Trigonal RhCu3 from first principles

RhCu3 was built from NiCu3 (R-3m; itself made from Cu by substitution) by replacing Ni by Rh.

How was it computed?
PBE: plane-wave DFT (Quantum ESPRESSO), gave the structure
PET-OMat-S: machine-learned potential, relaxed for itself

Computing times, on virtual CPUs of a shared server
Method | k-points | One run
PBE (Quantum ESPRESSO) | 16×16×16 | 3 min on 8 CPUs
r2SCAN (VASP) | 16×16×16 | not given
PET-OMat-S | n/a | under 1 s on 1 CPU
One run is the wall time to compute the 4-atom cell from scratch, at fixed geometry with those k-points, plus any analysis of its bands, orbitals and charges, which differs between methods.

The density of states is a broadened average over interpolated bands, and can be 20% or more from the value at the Fermi level itself. The Fermi velocity is from interpolated bands, which at times puts it 10 to 20% too low.

Where are the atoms?
The crystal is trigonal (R-3m). Its primitive cell in fractional coordinates:
a, b, c = 2.63, 2.63, 8.559 Å; α, β, γ = 90°, 98.84°, 120°
Rh 0 0.5 0.5
Cu 0 0 0
Cu 0.4952 0.7476 0.2427
Cu 0.5048 0.2524 0.7573

What is known of its stability?
At 0 K, PET-OMat-S finds no imaginary vibration in a supercell of 64 atoms. In PBE it is unstable against its elements.

What does the calculation predict?
Property | PBE | PET-OMat-S
Formation energy (eV/atom) | 0.033 | 0.035
Volume per atom (Å³) | 12.62 | 12.57
Bulk modulus (GPa) | n/a | 164
Density of states at E_F (states/eV per atom) | 0.72 | n/a
Mean Fermi velocity (10⁵ m/s) | 4.1 | n/a

It has no band gap in PBE, and the states at the Fermi level are mainly Rh d and Cu d.